Relaxed structures: ZrMoS4

One point defect at a time was put into ZrMoS4: S vacancy (next to 3 Mo); Mo-on-Zr antisite. The perfect cell has 24 atoms. Its lattice was held, and the atoms relaxed.

A neutral S vacancy (next to 3 Mo) in ZrMoS4 (P-6m2), 24-atom cell, relaxed in PBE+D3(BJ) (VASP):
{"group": "P3m1", "cell": {"a": 6.672, "c": 12.019}, "sites": [["Mo", "1c", "2/3", "1/3", 0.9986], ["Mo", "3d", 0.1689, 0.3379, 0.0014], ["S", "1a", 0, 0, 0.8849], ["S", "1c", "2/3", "1/3", 0.3682], ["S", "1c", "2/3", "1/3", 0.6406], ["S", "3d", 0.0069, 0.5035, 0.8743], ["S", "3d", 0.1618, 0.3235, 0.6333], ["S", "3d", 0.1719, 0.3438, 0.3616], ["S", "3d", 0.5016, 0.0033, 0.1245], ["Zr", "1a", 0, 0, 0.4804], ["Zr", "3d", 0.5001, 0.0003, 0.5056]]}

A neutral Mo-on-Zr antisite in ZrMoS4 (P-6m2), 24-atom cell, relaxed in PBE+D3(BJ) (VASP):
{"group": "P-6m2", "cell": {"a": 6.672, "c": 12.019}, "sites": [["Mo", "1c", "1/3", "2/3", 0], ["Mo", "1f", "2/3", "1/3", 0.5], ["Mo", "3j", 0.3333, 0.1666, 0], ["S", "2h", "1/3", "2/3", 0.3604], ["S", "2i", "2/3", "1/3", 0.1253], ["S", "6n", 0.1665, 0.3331, 0.1253], ["S", "6n", 0.3508, 0.1754, 0.3689], ["Zr", "3k", 0.1692, 0.3383, 0.5]]}
